Relaxed structures: Hf3Ti3N4O6

One point defect at a time was put into Hf3Ti3N4O6: O vacancy (next to 4 Ti); Hf-on-Ti antisite (next to 2 N and 4 O); Hf-on-Ti antisite (next to 3 N and 3 O). The perfect cell has 48 atoms. Its lattice was held, and the atoms relaxed.

A neutral O vacancy (next to 4 Ti) in Hf3Ti3N4O6 (Amm2), 48-atom cell, relaxed in r2SCAN:
{"group": "Amm2", "cell": {"a": 10.234, "b": 11.767, "c": 10.145}, "sites": [["Hf", "2a", 0, 0, 0.1912], ["Hf", "4c", 0.2036, 0, 0.8557], ["Hf", "4d", 0, 0.1675, 0.6919], ["Hf", "8f", 0.2037, 0.1655, 0.3584], ["N", "4c", 0.182, 0, 0.2949], ["N", "4c", 0.3402, 0, 0.6894], ["N", "8f", 0.1848, 0.1678, 0.7952], ["N", "8f", 0.3445, 0.1625, 0.194], ["O", "2a", 0, 0, 0.7575], ["O", "4c", 0.1373, 0, 0.0434], ["O", "4c", 0.3738, 0, 0.9575], ["O", "4d", 0, 0.1666, 0.2597], ["O", "4e", 0.5, 0.1652, 0.7512], ["O", "8f", 0.1394, 0.1681, 0.5465], ["O", "8f", 0.3738, 0.1681, 0.4624], ["Ti", "2b", 0.5, 0, 0.8003], ["Ti", "4c", 0.3115, 0, 0.1423], ["Ti", "4e", 0.5, 0.1756, 0.3076], ["Ti", "8f", 0.3154, 0.1682, 0.6462]]}

A neutral O vacancy (next to 4 Ti) in Hf3Ti3N4O6 (Amm2), 48-atom cell, relaxed in LDA:
{"group": "Amm2", "cell": {"a": 10.096, "b": 11.651, "c": 10.017}, "sites": [["Hf", "2a", 0, 0, 0.1926], ["Hf", "4c", 0.2038, 0, 0.8549], ["Hf", "4d", 0, 0.1676, 0.6935], ["Hf", "8f", 0.2038, 0.1655, 0.3581], ["N", "4c", 0.1827, 0, 0.295], ["N", "4c", 0.3396, 0, 0.6883], ["N", "8f", 0.1849, 0.1679, 0.7959], ["N", "8f", 0.3442, 0.1624, 0.1929], ["O", "2a", 0, 0, 0.7588], ["O", "4c", 0.1374, 0, 0.0436], ["O", "4c", 0.3751, 0, 0.9574], ["O", "4d", 0, 0.1663, 0.2618], ["O", "4e", 0.5, 0.165, 0.7511], ["O", "8f", 0.1396, 0.1685, 0.5469], ["O", "8f", 0.3752, 0.1683, 0.4622], ["Ti", "2b", 0.5, 0, 0.7994], ["Ti", "4c", 0.3107, 0, 0.1414], ["Ti", "4e", 0.5, 0.1777, 0.3073], ["Ti", "8f", 0.3157, 0.1686, 0.646]]}

A neutral Hf-on-Ti antisite (next to 2 N and 4 O) in Hf3Ti3N4O6 (Amm2), 48-atom cell, relaxed in r2SCAN:
{"group": "Amm2", "cell": {"a": 10.234, "b": 11.767, "c": 10.145}, "sites": [["Hf", "2a", 0, 0, 0.1942], ["Hf", "2b", 0.5, 0, 0.8077], ["Hf", "4c", 0.1975, 0, 0.8579], ["Hf", "4d", 0, 0.1683, 0.692], ["Hf", "8f", 0.2039, 0.1671, 0.3581], ["N", "4c", 0.1833, 0, 0.2976], ["N", "4c", 0.3301, 0, 0.6862], ["N", "8f", 0.1825, 0.1669, 0.796], ["N", "8f", 0.3399, 0.1658, 0.1915], ["O", "2a", 0, 0, 0.7586], ["O", "2b", 0.5, 0, 0.2549], ["O", "4c", 0.1371, 0, 0.0476], ["O", "4c", 0.3684, 0, 0.9634], ["O", "4d", 0, 0.1665, 0.2603], ["O", "4e", 0.5, 0.1692, 0.7483], ["O", "8f", 0.1385, 0.1687, 0.5459], ["O", "8f", 0.3741, 0.168, 0.46], ["Ti", "4c", 0.3121, 0, 0.1481], ["Ti", "4e", 0.5, 0.1652, 0.3004], ["Ti", "8f", 0.3121, 0.1658, 0.6437]]}

A neutral Hf-on-Ti antisite (next to 2 N and 4 O) in Hf3Ti3N4O6 (Amm2), 48-atom cell, relaxed in LDA:
{"group": "Amm2", "cell": {"a": 10.096, "b": 11.651, "c": 10.017}, "sites": [["Hf", "2a", 0, 0, 0.1958], ["Hf", "2b", 0.5, 0, 0.8058], ["Hf", "4c", 0.1977, 0, 0.8579], ["Hf", "4d", 0, 0.1682, 0.6934], ["Hf", "8f", 0.2038, 0.1671, 0.3579], ["N", "4c", 0.1839, 0, 0.2982], ["N", "4c", 0.3296, 0, 0.6849], ["N", "8f", 0.1831, 0.1669, 0.7963], ["N", "8f", 0.3393, 0.1659, 0.1906], ["O", "2a", 0, 0, 0.7598], ["O", "2b", 0.5, 0, 0.2537], ["O", "4c", 0.1372, 0, 0.0481], ["O", "4c", 0.3695, 0, 0.9636], ["O", "4d", 0, 0.1665, 0.2624], ["O", "4e", 0.5, 0.1695, 0.7465], ["O", "8f", 0.1385, 0.1692, 0.5462], ["O", "8f", 0.3755, 0.1681, 0.4598], ["Ti", "4c", 0.3128, 0, 0.1481], ["Ti", "4e", 0.5, 0.1651, 0.3003], ["Ti", "8f", 0.3126, 0.1663, 0.6437]]}

A neutral Hf-on-Ti antisite (next to 3 N and 3 O) in Hf3Ti3N4O6 (Amm2), 48-atom cell, relaxed in r2SCAN:
48
Lattice="0 -5.8835 -5.0726 0 5.8835 -5.0726 10.2336 0 0" pbc="T T T"
O 3.837 0 -9.744
O 6.399 0 -9.628
Hf 2.095 0 -8.714
Hf 8.19 0 -8.66
N 1.889 -1.96 -8.076
N 8.372 -1.959 -8.065
Ti 5.12 0 -8.092
N 1.889 1.96 -8.076
N 8.372 1.959 -8.065
O 5.083 -1.945 -7.657
O 0.015 0 -7.686
O 5.083 1.945 -7.657
Hf 0.012 -1.967 -7.021
N 3.467 0 -6.988
N 6.749 0 -6.979
Hf 0.012 1.967 -7.021
Ti 3.216 -1.957 -6.553
Ti 3.216 1.957 -6.553
Ti 7.023 -1.96 -6.542
Ti 7.023 1.96 -6.542
O 1.429 -1.96 -5.541
O 8.816 -1.991 -5.546
O 1.429 1.96 -5.541
O 8.816 1.991 -5.546
O 3.828 -1.982 -4.673
O 6.411 -1.983 -4.68
O 3.828 1.982 -4.673
O 6.411 1.983 -4.68
Hf 2.079 -1.961 -3.633
Hf 8.16 -1.97 -3.645
Hf 2.079 1.961 -3.633
Hf 8.16 1.97 -3.645
Ti 5.094 -2.014 -3.094
Ti 5.094 2.014 -3.094
N 1.884 0 -3.001
N 8.385 0 -3.04
O 0.013 -1.962 -2.634
O 5.088 0 -2.6
O 0.013 1.962 -2.634
N 6.723 -2.033 -1.978
Hf 10.229 0 -1.952
N 6.723 2.033 -1.978
N 3.487 -1.963 -1.946
N 3.487 1.963 -1.946
Ti 3.212 0 -1.483
Hf 6.922 0 -1.442
O 1.436 0 -0.475
O 8.842 0 -0.427

A neutral Hf-on-Ti antisite (next to 3 N and 3 O) in Hf3Ti3N4O6 (Amm2), 48-atom cell, relaxed in LDA:
48
Lattice="0 -5.8254 -5.0083 0 5.8254 -5.0083 10.0957 0 0" pbc="T T T"
O 3.8 0 -9.616
O 6.301 0 -9.5
Hf 2.066 0 -8.599
Hf 8.079 0 -8.547
N 1.869 -1.941 -7.978
N 8.252 -1.941 -7.965
Ti 5.046 0 -7.98
N 1.869 1.941 -7.978
N 8.252 1.941 -7.965
O 0.017 0 -7.605
O 5.019 -1.926 -7.545
O 5.019 1.926 -7.545
Hf 0.012 -1.948 -6.946
N 3.412 0 -6.889
N 6.665 0 -6.879
Hf 0.012 1.948 -6.946
Ti 3.178 -1.94 -6.469
Ti 6.921 -1.937 -6.46
Ti 3.178 1.94 -6.469
Ti 6.921 1.937 -6.46
O 8.696 -1.972 -5.481
O 1.41 -1.942 -5.475
O 1.41 1.942 -5.475
O 8.696 1.972 -5.481
O 3.788 -1.964 -4.615
O 6.31 -1.961 -4.62
O 3.788 1.964 -4.615
O 6.31 1.961 -4.62
Hf 8.05 -1.951 -3.597
Hf 2.052 -1.941 -3.585
Hf 2.052 1.941 -3.585
Hf 8.05 1.951 -3.597
Ti 5.027 -1.99 -3.05
N 1.864 0 -2.966
N 8.268 0 -3.005
Ti 5.027 1.99 -3.05
O 0.012 -1.942 -2.62
O 5.012 0 -2.568
O 0.012 1.942 -2.62
N 6.638 -2.01 -1.948
N 3.434 -1.942 -1.911
Hf 10.093 0 -1.941
N 3.434 1.942 -1.911
N 6.638 2.01 -1.948
Ti 3.173 0 -1.462
Hf 6.828 0 -1.422
O 1.418 0 -0.471
O 8.727 0 -0.424
